Relaxed structures: InGa2Al5N8

In InGa2Al5N8, every In atom was replaced by Sc or As. Each began in the structure of InGa2Al5N8, and the atoms and the lattice relaxed within its symmetry.

AsGa2Al5N8 (P-42m), held on the lattice of InGa2Al5N8, relaxed in PBE (VASP):
{"group": "P-42m", "cell": {"a": 4.521, "c": 9.012}, "sites": [["Al", "1b", 0.5, 0.5, 0.5], ["Al", "4m", 0, 0.5, 0.2597], ["As", "1d", 0.5, 0.5, 0], ["Ga", "1a", 0, 0, 0], ["Ga", "1c", 0, 0, 0.5], ["N", "4n", 0.2328, 0.2328, 0.1437], ["N", "4n", 0.2588, 0.2588, 0.6233]]}
